Relaxed structures: MnPd

In MnPd, every Mn atom was replaced by Ru or W. Each began in the structure of MnPd, and the atoms and the lattice relaxed within its symmetry.

RuPd (P4/mmm), unstable to distortion according to a learned potential, relaxed in PBE (Quantum ESPRESSO):
{"group": "P4/mmm", "cell": {"a": 2.708, "c": 3.951}, "sites": [["Pd", "1a", 0, 0, 0], ["Ru", "1d", 0.5, 0.5, 0.5]]}

RuPd (P4/mmm), held on the lattice of MnPd, relaxed in PBE (Quantum ESPRESSO):
{"group": "P4/mmm", "cell": {"a": 2.847, "c": 3.648}, "sites": [["Pd", "1a", 0, 0, 0], ["Ru", "1d", 0.5, 0.5, 0.5]]}
